Relaxed structures: Pt2GeSi

Films of Pt2GeSi with (100) faces were cut to different thicknesses. Each has the bulk's composition, and bare surfaces. Indices refer to the conventional cell of the ordered crystal (Pmn21). The in-plane lattice was held at the bulk's, and all atoms relaxed.

The (100) surface of Pt2GeSi (Pmn21), 3.6 Å film, relaxed in PBEsol (VASP):
8
Lattice="5.7072 0 0 0 5.9815 0 0 0 14.8192" pbc="T T F"
Ge 2.854 2.99 5.916
Si 0 0.001 6.186
Pt 1.431 1.495 7.41
Pt 4.276 1.495 7.41
Pt 1.431 4.486 7.409
Pt 4.276 4.486 7.409
Si 0 2.991 8.634
Ge 2.854 5.981 8.903

The (100) surface of Pt2GeSi (Pmn21), 5.5 Å film, relaxed in PBEsol (VASP):
12
Lattice="5.7072 0 0 0 5.9815 0 0 0 16.6384" pbc="T T F"
Ge 2.48 2.553 6.404
Si 5.332 0.381 6.642
Pt 4.366 4.191 6.681
Pt 1.427 4.791 6.688
Pt 1.362 1.259 8.319
Pt 4.282 1.81 8.319
Si 0.336 3.474 8.319
Ge 3.145 5.516 8.319
Si 5.332 0.381 9.997
Pt 4.366 4.191 9.957
Pt 1.427 4.791 9.951
Ge 2.48 2.553 10.234

The (100) surface of Pt2GeSi (Pmn21), 7.3 Å film, relaxed in PBEsol (VASP):
16
Lattice="5.7072 0 0 0 5.9815 0 0 0 18.4576" pbc="T T F"
Ge 2.457 2.544 6.312
Si 5.321 0.357 6.635
Pt 4.359 4.187 6.714
Pt 1.459 4.788 6.719
Pt 1.357 1.224 8.259
Pt 4.308 1.823 8.263
Si 0.357 3.5 8.333
Ge 3.175 5.503 8.384
Si 5.35 0.509 10.125
Ge 2.532 2.513 10.073
Pt 4.35 4.214 10.199
Pt 1.399 4.813 10.194
Pt 1.348 1.196 11.743
Pt 4.248 1.798 11.738
Si 0.386 3.348 11.823
Ge 3.25 5.535 12.145
